Relaxed structures: TaWSe4

Sheets with different numbers of (100) layers were taken from layered TaWSe4, stacked as in the bulk. Indices refer to the conventional cell of the ordered crystal (C2/m). On the hexagonal axes of the simpler crystal in which Ta and W aren't told apart, (100) is of the type {0001}. Each sheet stands free in vacuum, and its atoms and in-plane lattice relaxed.

A sheet of TaWSe4 (C2/m), 1 layer, relaxed in PBE+D3(BJ):
6
Lattice="5.8401 0 0 0 3.3671 0 0 0 16.4103" pbc="T T F"
Se 3.886 0 6.505
Se 1.001 1.684 6.554
W 1.987 0 8.206
Ta 4.836 1.684 8.206
Se 3.886 0 9.907
Se 1.001 1.684 9.858

A sheet of TaWSe4 (C2/m), 2 layers, relaxed in PBE+D3(BJ):
12
Lattice="5.8248 0 0 0 3.3582 0 0 0 22.7282" pbc="T T F"
Se 3.869 0 6.495
Se 0.998 1.679 6.542
W 1.973 0 8.206
Ta 4.825 1.679 8.2
Se 3.874 0 9.895
Se 0.995 1.679 9.855
Se 4.884 1.679 12.833
Se 1.937 0 12.873
Ta 3.933 0 14.528
W 0.96 1.679 14.523
Se 1.934 0 16.186
Se 4.888 1.679 16.233
